Ir2AlSi (Fm-3m)

This crystal was derived from Ru2AlSi (Fm-3m) by replacing Ru by Ir.

How was it computed?
VASP relaxed the cell in r2SCAN, with PBE PAW potentials (Al, Si, Ir), a 500 eV cutoff, Gaussian smearing of 0.1 eV. That geometry also served for the hybrid HSE06 (VASP). A copy was also relaxed with PBEsol (Quantum ESPRESSO).

Computing times, on virtual CPUs of a shared Intel Xeon server
Method | k-points | One run
r2SCAN (VASP) | 11×11×11 | not given
PBEsol (Quantum ESPRESSO) | 11×11×11 | 2.4 min on 1 CPU
r2SCAN+SOC (VASP) | 11×11×11 | not given
LAK (VASP) | 11×11×11 | not given
HSE06 (VASP) | 10×10×10 | not given
RPA@PBEsol (VASP) | n/a | not given
One run is the wall time to compute the 4-atom cell from scratch, at fixed geometry with those k-points, plus any analysis of its bands, orbitals and charges, which differs between methods. HSE06 (VASP) takes its exact exchange from every second k-point along each axis. The RPA's time for a cell covers about twenty starts of its program, on the primitive cell and several k-meshes, which count as one run.

A machine-learned potential finds that this structure, once disturbed, distorts and gains at least 92 meV per atom. r2SCAN tends to overstate a metal's moments. HSE06 tends to make a metal's bands too wide and its moments too large, so a GGA is often nearer to measurement. The density of states is a broadened average over interpolated bands, and can be 20% or more from the value at the Fermi level itself. The spins were started parallel, and another order may lie lower.

Where are the atoms?
data_Ir2AlSi
_symmetry_space_group_name_H-M 'Fm-3m'
_symmetry_Int_Tables_number 225
_cell_length_a 5.98
_cell_length_b 5.98
_cell_length_c 5.98
_cell_angle_alpha 90
_cell_angle_beta 90
_cell_angle_gamma 90
loop_
_atom_site_label
_atom_site_fract_x
_atom_site_fract_y
_atom_site_fract_z
Al1 0 0 0
Si1 0 0 0.5
Ir1 0.25 0.25 0.25

What is known of its stability?
At 0 K, r2SCAN finds no imaginary vibration at the zone centre, though PBEsol finds it unstable against strain. The RPA's numerical error is about 5 meV per atom in a crystal with a clear gap and 15 in one without, or at times three times that, so it doesn't resolve smaller differences. In RPA@PBEsol (VASP), at the r2SCAN geometry and so with some strain energy, this crystal's formation energy from the elements is −0.531 eV/atom.

What does the calculation predict?
Property | r2SCAN | HSE06 | PBEsol
Formation energy (eV/atom) | −0.615 | n/a | −0.588
Spin moment per atom (μB) | 0.24 | 0.24 | 0.11
Volume per atom (Å³) | 13.36 | n/a | 13.28
Density of states at E_F (states/eV per atom) | 0.41 | 0.27 | 0.96

It has no band gap in r2SCAN, and the states at the Fermi level are mainly Ir d. It has none in HSE06 either. In VASP, PBEsol gives a spin moment per atom of 0.04 μB (while in Quantum ESPRESSO it gives 0.11 μB) and a density of states at E_F of 1.04 states/eV per atom (while in Quantum ESPRESSO it gives 0.96 states/eV per atom).